Relaxed structures: MgZnO2

One point defect at a time was put into MgZnO2: O vacancy (next to 1 Mg and 3 Zn); Zn vacancy. The perfect cell has 32 atoms. Its lattice was held, and the atoms relaxed.

MgZnO2 (P63mc), relaxed in r2SCAN+D3(BJ):
{"group": "P6_3mc", "cell": {"a": 3.226, "c": 10.385}, "sites": [["Mg", "2b", "1/3", "2/3", 0.971], ["O", "2a", 0, 0, 0.0287], ["O", "2b", "1/3", "2/3", 0.7818], ["Zn", "2a", 0, 0, 0.2185]]}

A neutral O vacancy (next to 1 Mg and 3 Zn) in MgZnO2 (P63mc), 32-atom cell, relaxed in r2SCAN:
{"group": "P3m1", "cell": {"a": 6.474, "c": 10.424}, "sites": [["Mg", "1a", 0, 0, 0.0252], ["Mg", "1c", "2/3", "1/3", 0.523], ["Mg", "3d", 0.1666, 0.3333, 0.529], ["Mg", "3d", 0.5001, 0.0001, 0.032], ["O", "1b", "1/3", "2/3", 0.4729], ["O", "1b", "1/3", "2/3", 0.9732], ["O", "1c", "2/3", "1/3", 0.7151], ["O", "3d", 0.1666, 0.3333, 0.7191], ["O", "3d", 0.3309, 0.1654, 0.4695], ["O", "3d", 0.3333, 0.1667, 0.9721], ["O", "3d", 0.5018, 0.0035, 0.2212], ["Zn", "1b", "1/3", "2/3", 0.2829], ["Zn", "1b", "1/3", "2/3", 0.7828], ["Zn", "3d", 0.3062, 0.1531, 0.2786], ["Zn", "3d", 0.335, 0.1675, 0.7806]]}

A neutral O vacancy (next to 1 Mg and 3 Zn) in MgZnO2 (P63mc), 32-atom cell, relaxed in PBEsol:
{"group": "P3m1", "cell": {"a": 6.48, "c": 10.419}, "sites": [["Mg", "1a", 0, 0, 0.026], ["Mg", "1c", "2/3", "1/3", 0.5229], ["Mg", "3d", 0.0001, 0.5001, 0.0317], ["Mg", "3d", 0.1666, 0.3332, 0.5287], ["O", "1b", "1/3", "2/3", 0.4726], ["O", "1b", "1/3", "2/3", 0.9726], ["O", "1c", "2/3", "1/3", 0.7157], ["O", "3d", 0.1666, 0.3332, 0.7195], ["O", "3d", 0.3308, 0.1654, 0.4689], ["O", "3d", 0.3333, 0.1667, 0.9719], ["O", "3d", 0.5017, 0.0033, 0.2217], ["Zn", "1b", "1/3", "2/3", 0.2829], ["Zn", "1b", "1/3", "2/3", 0.7827], ["Zn", "3d", 0.3071, 0.1535, 0.2786], ["Zn", "3d", 0.3348, 0.1674, 0.7809]]}

A neutral O vacancy (next to 1 Mg and 3 Zn) in MgZnO2 (P63mc), 32-atom cell, relaxed in r2SCAN+D3(BJ):
{"group": "P3m1", "cell": {"a": 6.451, "c": 10.385}, "sites": [["Mg", "1a", 0, 0, 0.0262], ["Mg", "1c", "2/3", "1/3", 0.5224], ["Mg", "3d", 0.1666, 0.3332, 0.529], ["Mg", "3d", 0.5001, 0.0001, 0.0321], ["O", "1b", "1/3", "2/3", 0.4731], ["O", "1b", "1/3", "2/3", 0.9734], ["O", "1c", "2/3", "1/3", 0.7147], ["O", "3d", 0.1666, 0.3332, 0.7191], ["O", "3d", 0.3306, 0.1653, 0.4692], ["O", "3d", 0.3332, 0.1666, 0.9724], ["O", "3d", 0.5019, 0.0038, 0.2214], ["Zn", "1b", "1/3", "2/3", 0.283], ["Zn", "1b", "1/3", "2/3", 0.7828], ["Zn", "3d", 0.3045, 0.1523, 0.2781], ["Zn", "3d", 0.3351, 0.1676, 0.7807]]}

A neutral Zn vacancy in MgZnO2 (P63mc), 32-atom cell, spin-polarized, relaxed in r2SCAN:
{"group": "P3m1", "cell": {"a": 6.474, "c": 10.424}, "sites": [["Mg", "1a", 0, 0, 0.0286], ["Mg", "1c", "2/3", "1/3", 0.5273], ["Mg", "3d", 0.1665, 0.333, 0.5258], ["Mg", "3d", 0.5002, 0.0004, 0.029], ["O", "1a", 0, 0, 0.2178], ["O", "1b", "1/3", "2/3", 0.4698], ["O", "1b", "1/3", "2/3", 0.994], ["O", "1c", "2/3", "1/3", 0.7181], ["O", "3d", 0.1495, 0.299, 0.7149], ["O", "3d", 0.3342, 0.1671, 0.9715], ["O", "3d", 0.3344, 0.1672, 0.47], ["O", "3d", 0.5015, 0.0029, 0.2194], ["Zn", "1b", "1/3", "2/3", 0.2762], ["Zn", "3d", 0.3333, 0.1666, 0.2808], ["Zn", "3d", 0.3373, 0.1687, 0.7843]]}

A neutral Zn vacancy in MgZnO2 (P63mc), 32-atom cell, spin-polarized, relaxed in PBEsol:
{"group": "P3m1", "cell": {"a": 6.48, "c": 10.419}, "sites": [["Mg", "1b", "1/3", "2/3", 0.5278], ["Mg", "1c", "2/3", "1/3", 0.0273], ["Mg", "3d", 0.1678, 0.3355, 0.0279], ["Mg", "3d", 0.3325, 0.1663, 0.527], ["O", "1a", 0, 0, 0.001], ["O", "1a", 0, 0, 0.4669], ["O", "1b", "1/3", "2/3", 0.7194], ["O", "1c", "2/3", "1/3", 0.2183], ["O", "3d", 0.0006, 0.5003, 0.9703], ["O", "3d", 0.001, 0.5005, 0.4699], ["O", "3d", 0.169, 0.3381, 0.2199], ["O", "3d", 0.3629, 0.1814, 0.7159], ["Zn", "1a", 0, 0, 0.2742], ["Zn", "3d", 0.0002, 0.5001, 0.782], ["Zn", "3d", 0.5002, 0.0003, 0.2817]]}

A neutral Zn vacancy in MgZnO2 (P63mc), 32-atom cell, spin-polarized, relaxed in r2SCAN+D3(BJ):
{"group": "P3m1", "cell": {"a": 6.451, "c": 10.385}, "sites": [["Mg", "1b", "1/3", "2/3", 0.5274], ["Mg", "1c", "2/3", "1/3", 0.0285], ["Mg", "3d", 0.1669, 0.3337, 0.0286], ["Mg", "3d", 0.3333, 0.1666, 0.5263], ["O", "1a", 0, 0, 0.4697], ["O", "1a", 0, 0, 0.9926], ["O", "1b", "1/3", "2/3", 0.7181], ["O", "1c", "2/3", "1/3", 0.2179], ["O", "3d", 0.0007, 0.5004, 0.9715], ["O", "3d", 0.0009, 0.5005, 0.4702], ["O", "3d", 0.1681, 0.3362, 0.2191], ["O", "3d", 0.3652, 0.1826, 0.7155], ["Zn", "1a", 0, 0, 0.2763], ["Zn", "3d", 0.0036, 0.5018, 0.784], ["Zn", "3d", 0.5, 0.0001, 0.2808]]}
